Crystal record: CoNi3Cu2 (P2/m)

The starting structure is that of Cu (Fm-3m), with 1/2 of the Cu replaced by Ni and 1/6 of the Cu replaced by Co in one ordered arrangement.

Method
The geometry is from r2SCAN (our DFT code, 500 eV cutoff) under symmetry constraints. Values from the hybrid HSE06 (our DFT code) and PBEsol (our DFT code) follow a separate relaxation.

Computing times, on virtual CPUs of a shared AMD EPYC server
Method | k-points | One run
r2SCAN (our DFT code) | 9×15×6 | 3.1 min on 1 CPU
PBEsol (our DFT code) | 9×15×6 | 2 min on 1 CPU
MS-B86bl (VASP) | 9×15×6 | not given
r2SCAN (our DFT code, second run) | 9×15×6 | 97 s on 1 CPU
HSE06 (our DFT code) | 7×12×5 | 2.4 min on 8 CPUs
RPA@PBEsol (VASP) | n/a | not given
PBEsol+DMFT (w2dynamics) | 14×8×6 | not given
One run is the wall time to compute the 6-atom cell from scratch, at fixed geometry with those k-points, plus any analysis of its bands, orbitals and charges, which differs between methods. The RPA's time for a cell covers about twenty starts of its program, on the primitive cell and several k-meshes, which count as one run. DMFT's k-points and times are for primitive cells, which can have fewer atoms, and one run covers its bands and all the iterations of its loop.

r2SCAN tends to overstate a metal's moments. HSE06 tends to make a metal's bands too wide and its moments too large, so a GGA is often nearer to measurement. The density of states is a broadened average over interpolated bands, and can be 20% or more from the value at the Fermi level itself. Bulk CoNi3Cu2 was computed with parallel spins. At its relaxed geometry under PBEsol, the lower of two antiparallel starts ends within 15 meV per magnetic atom, so the true order is left open. That test may not hold for r2SCAN, which finds much larger moments.

Structure
data_CoNi3Cu2
_symmetry_space_group_name_H-M 'P2/m'
_symmetry_Int_Tables_number 10
_cell_length_a 4.287
_cell_length_b 2.488
_cell_length_c 6.112
_cell_angle_alpha 90
_cell_angle_beta 91.51
_cell_angle_gamma 90
loop_
_atom_site_label
_atom_site_fract_x
_atom_site_fract_y
_atom_site_fract_z
Co1 0.5 0.5 0
Ni1 0 0 0
Ni2 0.6571 0 0.3282
Cu1 0.161 0.5 0.3356

Properties
Property | r2SCAN | HSE06 | PBEsol
Formation energy (eV/atom) | 0.054 | n/a | 0.050
Spin moment per atom (μB) | 0.61 | 0.81 | 0.50
Volume per atom (Å³) | 10.86 | n/a | 10.67
Bulk modulus (GPa) | n/a | n/a | 209
Density of states at E_F (states/eV per atom) | 0.78 | 0.30 | 1.09
Shear modulus (GPa) | n/a | n/a | 88

It has no band gap in r2SCAN. It has none in HSE06 either. Dynamical mean-field theory (PBEsol+DMFT in w2dynamics; U = 7.3 eV and J = 0.88 eV on Co d; U = 8.5 eV and J = 0.93 eV on Ni d) describes the paramagnet at 600 K. Such results depend on U and J. The paramagnet is a metal whose quasiparticles are damped, so its mass enhancement is rough. It has a mass enhancement of 2.8 and unscreened d moments of up to 1.2 μB.

Stability
At 0 K, r2SCAN finds no imaginary vibration at the zone centre. In r2SCAN it is unstable against its elements. The RPA's numerical error is about 5 meV per atom in a crystal with a clear gap and 15 in one without (40 in a magnetic metal), or at times three times that, so it doesn't resolve smaller differences. Its formation energies count from magnetic elements whose own energies can be 0.1 to 0.2 eV per atom off. In RPA@PBEsol (VASP), at the r2SCAN geometry and so with some strain energy, this crystal's formation energy from the elements is 0.035 eV/atom.